Eu3Mg3Sb4 (I-43d)

The starting structure is that of Pr3Au3Sb4 (I-43d), with Pr replaced by Eu, and Au replaced by Mg.

VASP relaxed the atoms and the lattice in PBE+U, with PBE PAW potentials (Mg, Sb, Eu), a 520 eV cutoff, Gaussian smearing of 0.1 eV, U = 6 eV on Eu f and 4×4×4 k-points along the computed cell's own vectors. The spins are collinear and spin–orbit coupling is left out, so no moment has an orbital part. An atom's moment is the part within a sphere round it, so the atoms' moments needn't add up to the cell's. In a test, a search of spin orders like the one below ended with antiparallel spins for three in four known antiferromagnets, and with parallel ones for seven in eight ferromagnets.

Computing times, on virtual CPUs of a shared Intel Xeon server
Method | k-points | Work | Runs | Total CPU time
PBE+U (VASP) | 4×4×4 | 1 cell of 20 atoms, relaxed | 6 | 16 h
A total includes any relaxation, mostly from another method's geometry, and further runs for band edges, spin states, other properties or references, whose cells and meshes can differ.

A machine-learned potential finds that the relaxed structure, once disturbed, distorts and gains about 154 meV per atom or more. The PBE+U formation energy is against the pure elements, each relaxed by the same method, and has no fitted corrections. In a test on known compounds, such values lay typically 0.05 eV per atom from measured enthalpies, and over 0.18 in one case of ten. It doesn't show whether the crystal is stable against other compounds.

The crystal is cubic (I-43d). Its 20-atom cell in JSON:
{"lattice_angstrom": [[-5.3048, 5.3048, 5.3048], [5.3048, -5.3048, 5.3048], [5.3048, 5.3048, -5.3048]], "species": ["Mg", "Mg", "Mg", "Mg", "Mg", "Mg", "Sb", "Sb", "Sb", "Sb", "Sb", "Sb", "Sb", "Sb", "Eu", "Eu", "Eu", "Eu", "Eu", "Eu"], "fractional": [[0.25, 0.125, 0.875], [0.75, 0.375, 0.625], [0.875, 0.25, 0.125], [0.125, 0.875, 0.25], [0.625, 0.75, 0.375], [0.375, 0.625, 0.75], [0.1391, 0.1391, 0.1391], [0.5, 0.0, 0.3609], [0.3609, 0.5, 0.0], [0.0, 0.3609, 0.5], [0.6391, 0.6391, 0.6391], [0.5, 0.0, 0.8609], [0.0, 0.8609, 0.5], [0.8609, 0.5, 0.0], [0.25, 0.625, 0.375], [0.75, 0.875, 0.125], [0.375, 0.25, 0.625], [0.625, 0.375, 0.25], [0.125, 0.75, 0.875], [0.875, 0.125, 0.75]]}

Spin moments in μB, in the same order of atoms:
PBE+U: 0.00 0.00 0.00 0.00 0.00 0.00 0.00 0.00 0.00 0.00 0.00 0.00 0.00 0.00 6.76 6.76 6.75 −6.76 −6.75 −6.76

Property | Method and value
Net spin moment of the 20-atom cell | PBE+U gives 0.00 μB
Formation energy | PBE+U gives −0.622 eV/atom
Volume | PBE+U gives 29.86 Å³ per atom

In PBE+U the state given has antiparallel spins that cancel, and a gap at the computed k-points. Its spins started with sizes of 7 μB on Eu. The crystal was first relaxed from a start with parallel spins, and two other patterns of signs were then tried at that geometry. The lower lay 4 meV per atom of Eu below the first state, so it was relaxed in its turn and is the one given. The first had parallel spins, with a net moment of 42.00 μB for this cell. So small a difference leaves the true order open. The relaxation kept the symmetry of the atoms and their starting spins. Any distortions of under 0.02 Å were then averaged out.